Relaxed structures: TaW3Se8

One point defect at a time was put into TaW3Se8: Se vacancy (site 3 of 4); W vacancy (site 3 of 3); W interstitial. The perfect cell has 24 atoms. Its lattice was held, and the atoms relaxed.

A neutral Se vacancy (site 3 of 4) in TaW3Se8 (Pmm2), 24-atom cell, relaxed in PBE+D3(BJ) (VASP):
23
Lattice="-6.6347 0 0 3.3173 0 5.7514 0 12.6736 0" pbc="T T T"
W -3.317 0.007 0.939
W 0 0.009 0.937
Se -3.317 7.994 0.949
Se 0 4.604 0.953
Se -3.317 4.691 0.992
Se -4.976 1.674 1.906
Se -1.659 1.674 1.906
W -5.054 6.332 1.867
W -1.581 6.332 1.867
Se -4.978 11.005 1.901
Se -1.657 11.005 1.901
Se -1.692 4.693 3.811
Se 1.692 4.693 3.811
Se -1.653 7.993 3.831
Se 1.653 7.993 3.831
Ta -1.661 0.004 3.868
Ta 1.661 0.004 3.868
Se -3.317 1.719 4.81
Se 0 1.718 4.81
W 0 6.333 4.789
Se -3.317 10.956 4.817
Se 0 10.96 4.814
W -3.317 6.334 4.879

A neutral W vacancy (site 3 of 3) in TaW3Se8 (Pmm2), 24-atom cell, relaxed in PBE+D3(BJ) (VASP):
{"group": "Amm2", "cell": {"a": 12.674, "b": 6.635, "c": 11.503}, "sites": [["Se", "4c", 0.1298, 0, 0.4211], ["Se", "4c", 0.14, 0, 0.9126], ["Se", "4c", 0.3679, 0, 0.5836], ["Se", "4c", 0.3684, 0, 0.0834], ["Se", "8f", 0.1314, 0.2479, 0.1649], ["Se", "8f", 0.3682, 0.2494, 0.3334], ["Ta", "4d", 0, 0.2366, 0.8327], ["W", "2a", 0, 0, 0.5913], ["W", "2b", 0.5, 0, 0.4171], ["W", "2b", 0.5, 0, 0.9166], ["W", "4e", 0.5, 0.2499, 0.6668]]}

A neutral W interstitial in TaW3Se8 (Pmm2), 24-atom cell, relaxed in PBE+D3(BJ) (VASP):
25
Lattice="-6.6347 0 0 3.3173 0 5.7514 0 12.6736 0" pbc="T T T"
W 0 6.322 0.017
Se -5.007 1.565 0.936
Se -1.627 1.565 0.936
Se -4.98 10.92 0.893
Se -1.655 10.92 0.893
Se -3.317 4.639 1.916
Se 0 4.612 1.884
Se -3.317 7.982 1.88
Se 0 8.029 1.887
W -1.622 6.319 2.816
W 1.622 6.319 2.816
Ta -4.934 12.569 2.866
Ta -1.701 12.569 2.866
Se 0 1.581 3.751
Se -3.317 1.664 3.807
Se -3.317 10.833 3.824
Se 0 10.877 3.818
Se -1.691 4.649 4.74
Se 1.691 4.649 4.74
Se -1.658 7.976 4.76
Se 1.658 7.976 4.76
W 0 3.104 5.707
W 0 6.321 5.719
W -3.317 12.597 5.652
W 0 12.588 5.695
